Relaxed structures: SrCaPd4In2

One point defect at a time was put into SrCaPd4In2: Sr vacancy; Pd vacancy (11-fold site). The perfect cell has 32 atoms. Its lattice was held, and the atoms relaxed.

A neutral Sr vacancy in SrCaPd4In2 (P-6m2), 32-atom cell, relaxed in r2SCAN:
{"group": "P-6m2", "cell": {"a": 9.204, "c": 9.615}, "sites": [["Ca", "1b", 0, 0, 0.5], ["Ca", "3k", 0.0285, 0.5143, 0.5], ["In", "2i", "2/3", "1/3", 0.2853], ["In", "6n", 0.1649, 0.3298, 0.2513], ["Pd", "2g", 0, 0, 0.1901], ["Pd", "2h", "1/3", "2/3", 0.2814], ["Pd", "6n", 0.331, 0.1655, 0.3384], ["Pd", "6n", 0.5036, 0.0072, 0.2047], ["Sr", "3j", 0.3435, 0.1718, 0]]}

A neutral Sr vacancy in SrCaPd4In2 (P-6m2), 32-atom cell, relaxed in PBEsol:
{"group": "P-6m2", "cell": {"a": 9.147, "c": 9.428}, "sites": [["Ca", "1f", "2/3", "1/3", 0.5], ["Ca", "3k", 0.15, 0.2999, 0.5], ["In", "2h", "1/3", "2/3", 0.2929], ["In", "6n", 0.3375, 0.1688, 0.2479], ["Pd", "2g", 0, 0, 0.2746], ["Pd", "2i", "2/3", "1/3", 0.1822], ["Pd", "6n", 0.1708, 0.3416, 0.2021], ["Pd", "6n", 0.5015, 0.003, 0.3393], ["Sr", "3j", 0.0147, 0.5074, 0]]}

A neutral Pd vacancy (11-fold site) in SrCaPd4In2 (P-6m2), 32-atom cell, relaxed in r2SCAN:
{"group": "P3m1", "cell": {"a": 9.204, "c": 9.615}, "sites": [["Ca", "1a", 0, 0, 0.4966], ["Ca", "3d", 0.0037, 0.5019, 0.5008], ["In", "1c", "2/3", "1/3", 0.2752], ["In", "1c", "2/3", "1/3", 0.7332], ["In", "3d", 0.1654, 0.3309, 0.7375], ["In", "3d", 0.167, 0.334, 0.2552], ["Pd", "1a", 0, 0, 0.19], ["Pd", "1a", 0, 0, 0.7998], ["Pd", "1b", "1/3", "2/3", 0.6911], ["Pd", "3d", 0.3311, 0.1656, 0.3293], ["Pd", "3d", 0.3339, 0.167, 0.6674], ["Pd", "3d", 0.5004, 0.0008, 0.7989], ["Pd", "3d", 0.5009, 0.0017, 0.2028], ["Sr", "1b", "1/3", "2/3", 0.0116], ["Sr", "3d", 0.3364, 0.1682, 0.9985]]}

A neutral Pd vacancy (11-fold site) in SrCaPd4In2 (P-6m2), 32-atom cell, relaxed in PBEsol:
{"group": "P3m1", "cell": {"a": 9.147, "c": 9.428}, "sites": [["Ca", "1a", 0, 0, 0.4966], ["Ca", "3d", 0.0077, 0.5039, 0.5004], ["In", "1c", "2/3", "1/3", 0.2798], ["In", "1c", "2/3", "1/3", 0.7291], ["In", "3d", 0.1651, 0.3302, 0.7385], ["In", "3d", 0.1671, 0.3341, 0.2548], ["Pd", "1a", 0, 0, 0.1856], ["Pd", "1a", 0, 0, 0.8046], ["Pd", "1b", "1/3", "2/3", 0.6924], ["Pd", "3d", 0.3307, 0.1654, 0.3318], ["Pd", "3d", 0.3337, 0.1668, 0.6643], ["Pd", "3d", 0.5007, 0.0013, 0.802], ["Pd", "3d", 0.5017, 0.0033, 0.1991], ["Sr", "1b", "1/3", "2/3", 0.0129], ["Sr", "3d", 0.3379, 0.1689, 0.9984]]}
